Computed properties of Hf2TiV3In2C2 (Fmmm)

Hf2TiV3In2C2 was derived from ScTi2InC (P4/mmm) by replacing Sc by Hf, then replacing 75% of the Ti by V in an ordered pattern.

We optimised the atoms and lattice with plane-wave r2SCAN in our DFT code, keeping the symmetry. For comparison we relaxed it with the hybrid HSE06 (our DFT code), PBEsol (our DFT code) and the machine-learned potential SevenNet-0.

Computing times, on virtual CPUs of a shared AMD EPYC server
Method | k-points | One run
r2SCAN (our DFT code) | 7×7×7 | 75 s on 1 CPU
PBEsol (our DFT code) | 7×7×7 | 51 s on 1 CPU
r2SCAN+SOC (our DFT code) | 7×7×7 | 97 s on 2 CPUs
HSE06 (our DFT code) | 7×7×7 | 57 s on 8 CPUs
SevenNet-0 | n/a | under 1 s on 1 CPU
One run is the wall time to compute the 10-atom cell from scratch, at fixed geometry with those k-points, plus any analysis of its bands, orbitals and charges, which differs between methods.

The formation energy's elemental references include diamond-cubic C. HSE06 tends to make a metal's bands too wide and its moments too large, so a GGA is often nearer to measurement. The density of states is a broadened average over interpolated bands, and can be 20% or more from the value at the Fermi level itself.

Property | r2SCAN | HSE06 | PBEsol | SevenNet-0
Formation energy (eV/atom) | −0.416 | −0.410 | −0.371 | −0.398
Volume per atom (Å³) | 15.25 | 15.14 | 14.92 | 15.25
Bulk modulus (GPa) | n/a | n/a | 174 | 185
Density of states within 0.4 eV of E_F (states/eV per atom) | 0.72 | 0.44 | 0.83 | n/a
Shear modulus (GPa) | n/a | n/a | 82 | 59
Debye temperature from elasticity (K) | n/a | n/a | 407 | 348

It has no band gap in r2SCAN. It has none in HSE06 either. VdW-DF2 in the program VASP disagrees on the formation energy, giving −0.229 eV/atom.

At 0 K, r2SCAN finds it unstable, with imaginary vibration at the zone centre (down to 93i cm⁻¹).

data_Hf2TiV3In2C2
_symmetry_space_group_name_H-M 'Fmmm'
_symmetry_Int_Tables_number 69
_cell_length_a 7.973
_cell_length_b 8.46
_cell_length_c 9.041
_cell_angle_alpha 90
_cell_angle_beta 90
_cell_angle_gamma 90
loop_
_atom_site_label
_atom_site_fract_x
_atom_site_fract_y
_atom_site_fract_z
C1 0 0.2546 0
Hf1 0 0.25 0.25
V1 0.25 0.25 0
V2 0 0 0.5
Ti1 0 0 0
In1 0.25 0 0.25